Relaxed structures: CsAuBr2Cl

Hydrostatic pressure was applied to CsAuBr2Cl. The atoms and the lattice relaxed at each pressure.

CsAuBr2Cl (Cm), at 0.5 GPa, relaxed in PBEsol (GPAW):
{"group": "Cm", "cell": {"a": 10.603, "b": 10.672, "c": 7.62, "beta": 134.04}, "sites": [["Au", "2a", 0.0034, 0.5, 0.0121], ["Au", "2a", 0.0034, 0, 0.998], ["Br", "2a", 0.2698, 0.5, 0.9985], ["Br", "2a", 0.2803, 0, 0.5644], ["Br", "4b", 0.0016, 0.2356, 0.9983], ["Cl", "2a", 0.2161, 0.5, 0.4385], ["Cl", "2a", 0.2259, 0, 0.9969], ["Cs", "4b", 0.499, 0.2494, 0.4974]]}

CsAuBr2Cl (Cm), at 1 GPa, relaxed in PBEsol (GPAW):
{"group": "Cm", "cell": {"a": 10.528, "b": 10.615, "c": 7.555, "beta": 134.11}, "sites": [["Au", "2a", 0.0033, 0.5, 0.0125], ["Au", "2a", 0.0033, 0, 0.9977], ["Br", "2a", 0.2683, 0.5, 0.9985], ["Br", "2a", 0.2782, 0, 0.56], ["Br", "4b", 0.0015, 0.2368, 0.9982], ["Cl", "2a", 0.2187, 0.5, 0.4436], ["Cl", "2a", 0.2274, 0, 0.9965], ["Cs", "4b", 0.4989, 0.2495, 0.4974]]}

CsAuBr2Cl (Cm), at 1.5 GPa, relaxed in PBEsol (GPAW):
{"group": "Cm", "cell": {"a": 10.467, "b": 10.558, "c": 7.501, "beta": 134.2}, "sites": [["Au", "2a", 0.0031, 0, 0.9973], ["Au", "2a", 0.0032, 0.5, 0.0128], ["Br", "2a", 0.267, 0.5, 0.9983], ["Br", "2a", 0.2763, 0, 0.5558], ["Br", "4b", 0.0013, 0.2384, 0.9982], ["Cl", "2a", 0.2212, 0.5, 0.4482], ["Cl", "2a", 0.2287, 0, 0.9962], ["Cs", "4b", 0.499, 0.2496, 0.4975]]}

CsAuBr2Cl (Cm), at 2 GPa, relaxed in PBEsol (GPAW):
{"group": "Cm", "cell": {"a": 10.416, "b": 10.508, "c": 7.452, "beta": 134.3}, "sites": [["Au", "2a", 0.003, 0.5, 0.0129], ["Au", "2a", 0.003, 0, 0.9968], ["Br", "2a", 0.2657, 0.5, 0.9981], ["Br", "2a", 0.2744, 0, 0.5516], ["Br", "4b", 0.0011, 0.24, 0.9984], ["Cl", "2a", 0.2237, 0.5, 0.4526], ["Cl", "2a", 0.23, 0, 0.996], ["Cs", "4b", 0.499, 0.2497, 0.4976]]}
